Relaxed structures: Al2S3

In Al2S3, one S atom in 18 (site 3 of 3) was replaced by N, Cl or I. All runs used one cell of 30 atoms, in which the atoms and the lattice relaxed.

N substituting for S (site 3 of 3) in Al2S3 (Cc), 1 in 18, spin-polarized, relaxed in PBE:
30
Lattice="-3.6948 0.0292 6.0001 7.705 -0.0034 5.9892 5.6719 9.7242 0.0249" pbc="T T T"
Al 1.971 3.688 2.327
Al 3.844 7.11 2.275
S 1.969 5.926 2.937
S -0.011 2.754 3.03
S 7.65 9.137 2.992
S 3.759 2.667 3.078
S 5.691 5.965 3.073
S 3.758 9.147 3.086
Al 7.68 2.617 5.227
Al 1.967 5.866 5.25
Al 0.131 2.812 5.348
Al 7.585 8.973 5.306
Al 11.473 9.257 5.345
Al 5.856 6.132 5.428
N 7.275 7.224 5.618
S 5.863 3.857 5.927
S 3.787 0.395 6.026
S 0.124 0.582 5.971
S 7.586 0.587 6.042
S 9.543 3.748 5.997
S 3.798 7.018 6.018
S 11.515 7.024 5.955
S 1.924 3.84 6.077
Al 5.856 3.888 8.22
Al 3.986 0.433 8.329
Al 0.115 0.664 8.265
Al 3.931 6.956 8.319
S 5.862 6.01 8.839
S 4.004 2.694 8.92
S 7.655 9.238 9.029

Cl substituting for S (site 3 of 3) in Al2S3 (Cc), 1 in 18, spin-polarized, relaxed in PBE:
30
Lattice="-3.6932 -0.0656 5.9939 7.7607 0.0876 6.0195 5.8597 10.0676 -0.0127" pbc="T T T"
Al 3.944 7.323 2.194
Al 1.993 3.809 2.314
S 2.104 6.057 2.899
S 7.949 9.461 2.891
S 0.017 2.838 3.01
S 5.806 6.262 3.034
S 3.909 9.37 2.996
S 3.74 2.714 3.07
Al 2.027 6.045 5.214
Al 8.016 9.703 5.166
Al 7.718 2.652 5.323
Al 0.126 2.936 5.312
Al 11.776 9.705 5.34
Al 5.938 6.014 5.429
S 0.23 0.668 5.891
S 11.646 7.452 5.892
S 7.773 0.583 6.048
S 3.983 0.713 6.018
S 5.771 3.685 5.967
S 9.537 3.92 6.026
S 3.919 7.121 5.962
Cl 7.972 7.739 6.042
S 1.865 4.025 6.081
Al 0.186 0.635 8.205
Al 5.857 3.945 8.24
Al 4.052 0.499 8.337
Al 4.057 7.104 8.257
S 5.901 6.061 8.874
S 4.054 2.724 9.011
S 7.923 9.625 9.002

I substituting for S (site 3 of 3) in Al2S3 (Cc), 1 in 18, spin-polarized, relaxed in PBE:
30
Lattice="-3.633 0.0815 6.0424 7.9336 0.0995 6.2511 5.7993 9.9726 0.2479" pbc="T T T"
Al 1.991 3.74 2.456
Al 3.954 7.296 2.459
S 7.8 9.324 2.859
S -0.043 2.93 3.139
S 2.143 5.984 3.125
S 5.828 6.117 3.202
S 3.461 2.376 3.441
S 3.873 9.259 3.429
Al 2.497 0.174 4.882
Al 0.167 3.018 5.445
Al 2.061 6.073 5.437
Al 5.902 6.109 5.493
Al 7.91 2.735 5.579
Al 11.845 9.709 5.834
S 0.468 0.812 5.974
S 3.989 7.092 6.208
S 7.921 0.665 6.272
S 6.037 3.939 6.252
S 1.862 4.087 6.345
I 7.894 7.494 6.339
S 9.745 3.911 6.401
S 11.885 7.429 6.397
S 4.22 0.749 6.452
Al 0.305 0.611 8.281
Al 4.17 7.175 8.526
Al 6.016 4.099 8.569
Al 4.288 0.57 8.711
S 4.247 2.842 9.323
S 5.95 6.153 9.326
S 8.012 9.685 9.552
